Relaxed structures: CoFe

Films of CoFe with (11-20) faces were cut to different thicknesses. Each has the bulk's composition, and bare surfaces. The in-plane lattice was held at the bulk's, and all atoms relaxed.

The (11-20) surface of CoFe (P-6m2), 5.0 Å film, spin-polarized, relaxed in PBE (VASP):
8
Lattice="4.3287 0 0 0 4.1996 0 0 0 16.7488" pbc="T T F"
Fe 3.646 0 6.552
Co 2.12 2.1 6.633
Fe 1.518 0 7.701
Co 4.259 2.1 7.66
Fe 3.682 0 9.048
Co 2.095 2.1 9.088
Co 4.284 2.1 10.116
Fe 1.482 0 10.197

The (11-20) surface of CoFe (P-6m2), 6.2 Å film, spin-polarized, relaxed in PBE (VASP):
10
Lattice="4.3287 0 0 0 4.1996 0 0 0 17.9983" pbc="T T F"
Fe 3.657 0 6.509
Co 2.122 2.1 6.595
Fe 1.555 0 7.686
Co 4.228 2.1 7.661
Fe 3.678 0 8.999
Co 2.056 2.1 8.999
Fe 1.555 0 10.312
Co 4.228 2.1 10.338
Co 2.122 2.1 11.404
Fe 3.657 0 11.489

The (11-20) surface of CoFe (P-6m2), 7.5 Å film, spin-polarized, relaxed in PBE (VASP):
12
Lattice="4.3287 0 0 0 4.1996 0 0 0 19.2479" pbc="T T F"
Fe 3.841 0 6.388
Co 1.927 2.1 6.499
Fe 1.731 0 7.61
Co 4.054 2.1 7.557
Fe 3.93 0 8.956
Co 1.832 2.1 9.004
Co 3.996 2.1 10.244
Fe 1.766 0 10.292
Fe 3.895 0 11.637
Co 1.889 2.1 11.691
Co 4.092 2.1 12.749
Fe 1.677 0 12.86

The (11-20) surface of CoFe (P-6m2), 8.7 Å film, spin-polarized, relaxed in PBE (VASP):
14
Lattice="4.3287 0 0 0 4.1996 0 0 0 20.4975" pbc="T T F"
Fe 3.758 0 6.373
Co 2.012 2.1 6.465
Co 4.106 2.1 7.544
Fe 1.681 0 7.583
Fe 3.905 0 8.921
Co 1.842 2.1 8.94
Fe 1.772 0 10.249
Co 4.021 2.1 10.249
Fe 3.905 0 11.577
Co 1.842 2.1 11.557
Fe 1.681 0 12.915
Co 4.106 2.1 12.954
Co 2.012 2.1 14.032
Fe 3.758 0 14.124
